Relaxed structures: Ti4FeZn

Films of Ti4FeZn with (110) faces were cut to different thicknesses. Each has the bulk's composition, and bare surfaces. The in-plane lattice was held at the bulk's, and all atoms relaxed.

The (110) surface of Ti4FeZn (P4/mmm), 4.2 Å film, spin-polarized, relaxed in PBEsol:
12
Lattice="10.22 0 0 0 4.1513 0 0 0 15.0756" pbc="T T F"
Zn 5.11 0 6.443
Ti 1.399 0 6.539
Ti 8.821 0 6.539
Fe 0 2.076 6.697
Ti 3.341 2.076 6.668
Ti 6.879 2.076 6.668
Fe 0 0 8.378
Ti 3.341 0 8.408
Ti 6.879 0 8.408
Ti 1.399 2.076 8.537
Ti 8.821 2.076 8.537
Zn 5.11 2.076 8.633

The (110) surface of Ti4FeZn (P4/mmm), 6.2 Å film, spin-polarized, relaxed in PBEsol:
18
Lattice="10.22 0 0 0 4.1513 0 0 0 17.1513" pbc="T T F"
Ti 1.371 0 6.522
Ti 8.849 0 6.522
Zn 5.11 0 6.58
Ti 3.323 2.076 6.591
Ti 6.897 2.076 6.591
Fe 0 2.076 6.674
Fe 0 0 8.576
Ti 3.281 0 8.576
Ti 6.939 0 8.576
Ti 1.474 2.076 8.576
Zn 5.11 2.076 8.576
Ti 8.746 2.076 8.576
Fe 0 2.076 10.477
Ti 1.371 0 10.629
Zn 5.11 0 10.572
Ti 8.849 0 10.629
Ti 3.323 2.076 10.561
Ti 6.897 2.076 10.561

The (110) surface of Ti4FeZn (P4/mmm), 10.4 Å film, relaxed in PBEsol:
30
Lattice="10.22 0 0 0 4.1513 0 0 0 21.3025" pbc="T T F"
Zn 5.11 0 6.541
Ti 1.366 0 6.551
Ti 8.854 0 6.551
Ti 3.339 2.076 6.598
Ti 6.881 2.076 6.598
Fe 0 2.076 6.692
Ti 3.292 0 8.54
Ti 6.928 0 8.54
Fe 0 0 8.555
Ti 1.473 2.076 8.577
Zn 5.11 2.076 8.599
Ti 8.747 2.076 8.577
Ti 1.461 0 10.651
Zn 5.11 0 10.651
Ti 8.759 0 10.651
Fe 0 2.076 10.651
Ti 3.313 2.076 10.651
Ti 6.907 2.076 10.651
Fe 0 0 12.747
Ti 1.473 2.076 12.725
Zn 5.11 2.076 12.703
Ti 8.747 2.076 12.725
Ti 3.292 0 12.763
Ti 6.928 0 12.763
Fe 0 2.076 14.611
Ti 3.339 2.076 14.705
Ti 6.881 2.076 14.705
Ti 1.366 0 14.752
Zn 5.11 0 14.761
Ti 8.854 0 14.752
